Relaxed structures: AgPbBr3

One point defect at a time was put into AgPbBr3: Br vacancy (site 1 of 3); Pb vacancy. The perfect cell has 35 atoms. Its lattice was held, and the atoms relaxed.

A neutral Br vacancy (site 1 of 3) in AgPbBr3 (Pm), 35-atom cell, spin-polarized, relaxed in r2SCAN:
34
Lattice="-3.0624 8.8968 -6.8617 2.9561 -8.8968 -6.9379 -9.0808 -4.4484 -6.7855" pbc="T T T"
Br -5.703 -4.53 -16.374
Ag -6.63 -4.463 -13.912
Ag -5.805 0.022 -13.922
Ag -6.138 -8.893 -13.802
Br -3.038 0.02 -13.714
Br -2.766 -4.365 -13.558
Br -9.661 -0.088 -13.473
Br -6.196 -2.221 -12.37
Br -6.215 -6.626 -12.254
Br -6.174 2.181 -12.25
Br -6.213 -11.041 -12.094
Br -0.155 -1.873 -11.662
Pb -3.175 2.626 -11.589
Pb -3.181 -11.119 -11.489
Pb -3.226 -6.631 -11.544
Pb -9.187 -2.442 -11.471
Pb -3.197 -2.01 -11.548
Pb -9.16 2.181 -11.47
Br -3.399 -4.377 -9.58
Br -3.347 0.262 -9.577
Br -3.715 -8.814 -9.504
Br -9.001 -0.072 -9.506
Br -0.144 -4.453 -7.067
Ag 2.904 -8.913 -6.971
Ag -3.239 -4.456 -6.944
Ag -3.194 0.011 -6.894
Br -0.308 -0.021 -6.849
Br -6.236 -4.386 -6.621
Br -6.082 -0.06 -6.625
Ag -3.143 4.445 -5.967
Br -3.109 -2.312 -5.236
Pb -0.127 -2.63 -4.731
Br -3.138 1.869 -4.726
Br 0.051 -0.268 -2.718

A neutral Br vacancy (site 1 of 3) in AgPbBr3 (Pm), 35-atom cell, spin-polarized, relaxed in PBEsol:
34
Lattice="-3.0182 8.8401 -6.8011 2.8964 -8.8401 -6.869 -8.9328 -4.4201 -6.7332" pbc="T T T"
Br -5.573 -4.489 -16.208
Ag -6.579 -4.428 -13.828
Ag -5.675 0.009 -13.841
Ag -6.09 -8.826 -13.67
Br -2.988 0.033 -13.54
Br -2.74 -4.33 -13.383
Br -9.504 -0.094 -13.306
Br -6.109 -2.209 -12.347
Br -6.132 -6.566 -12.216
Br -6.083 2.147 -12.218
Br -6.122 -10.986 -12.071
Br -0.179 -1.855 -11.62
Pb -3.136 2.59 -11.489
Pb -3.143 -11.049 -11.362
Pb -3.197 -6.594 -11.413
Pb -3.178 -2.013 -11.403
Pb -9.022 -2.41 -11.335
Pb -9.005 2.172 -11.346
Br -3.37 -4.352 -9.459
Br -3.271 0.283 -9.469
Br -3.713 -8.772 -9.397
Br -8.806 -0.068 -9.395
Br -0.149 -4.423 -6.995
Ag -3.16 -4.435 -6.869
Ag -3.18 0.029 -6.844
Br -0.325 -0.034 -6.733
Br -6.123 -4.369 -6.539
Br -5.999 -0.049 -6.541
Ag -3.097 4.416 -5.886
Br -3.07 -2.278 -5.27
Pb -0.133 -2.594 -4.687
Br -3.089 1.852 -4.75
Br 0.025 -0.287 -2.67
Ag -0.018 -0.032 -0.045

A neutral Pb vacancy in AgPbBr3 (Pm), 35-atom cell, spin-polarized, relaxed in r2SCAN:
34
Lattice="-3.0624 8.8968 -6.8617 2.9561 -8.8968 -6.9379 -9.0808 -4.4484 -6.7855" pbc="T T T"
Br -6.241 -4.4 -16.361
Ag -6.47 -8.738 -13.639
Ag -6.226 -4.525 -13.648
Br -3.465 -4.475 -13.61
Br -8.937 -4.328 -13.578
Ag -6.222 -0.022 -13.645
Br -3.418 -0.026 -13.596
Br -9.021 0.018 -13.517
Br -0.164 -2.226 -12.519
Br -6.282 -11.187 -12.143
Br -6.207 2.253 -12.01
Br -6.249 -6.658 -11.916
Br -6.145 -2.21 -11.912
Pb -3.101 -11.106 -11.627
Pb -3.322 -6.72 -11.559
Pb -3.109 -2.216 -11.515
Pb -9.264 2.232 -11.479
Pb -3.199 2.476 -11.353
Pb -9.197 -2.449 -11.292
Br -3.215 -8.934 -9.485
Br -3.017 -4.459 -9.465
Br -3.139 4.629 -9.527
Br -9.505 0.016 -9.375
Br -3.168 -0.027 -9.442
Ag 2.466 -8.683 -7.143
Ag -2.835 4.219 -6.995
Ag -2.605 -0.219 -6.879
Ag -2.997 -4.337 -6.777
Br -5.882 -4.452 -6.699
Br -0.189 -4.431 -6.699
Br -6.54 0.031 -6.705
Br -3.096 2.116 -5.381
Br -3.129 -2.157 -5.145
Br -0.138 -0.196 -2.72

A neutral Pb vacancy in AgPbBr3 (Pm), 35-atom cell, spin-polarized, relaxed in PBEsol (doubtful):
34
Lattice="-3.0182 8.8401 -6.8011 2.8964 -8.8401 -6.869 -8.9328 -4.4201 -6.7332" pbc="T T T"
Br -6.161 -4.369 -16.191
Ag -6.36 -8.73 -13.506
Ag -6.132 -4.48 -13.534
Br -3.386 -4.443 -13.456
Ag -6.135 -0.023 -13.53
Br -8.83 -4.285 -13.424
Br -8.911 0.002 -13.359
Br -3.354 -0.013 -13.43
Br -0.172 -2.215 -12.428
Br -6.171 -11.148 -12.116
Br -6.099 2.224 -11.996
Br -6.184 -6.611 -11.905
Br -6.069 -2.2 -11.909
Pb -3.054 -11.028 -11.489
Pb -3.281 -6.661 -11.425
Pb -3.071 -2.209 -11.395
Pb -9.106 2.213 -11.342
Pb -9.069 -2.418 -11.18
Pb -3.139 2.438 -11.235
Br -3.162 -8.873 -9.372
Br -2.973 -4.426 -9.356
Br -3.102 4.618 -9.434
Br -9.33 0.016 -9.275
Br -3.186 -0.026 -9.346
Ag 2.436 -8.7 -7.076
Ag -2.827 4.237 -6.934
Ag -2.591 -0.149 -6.83
Ag -2.951 -4.324 -6.708
Br -5.756 -4.422 -6.601
Br -0.185 -4.429 -6.615
Br -6.461 0.03 -6.606
Br -3.08 2.135 -5.387
Br -3.053 -2.121 -5.186
Br -0.118 -0.222 -2.691
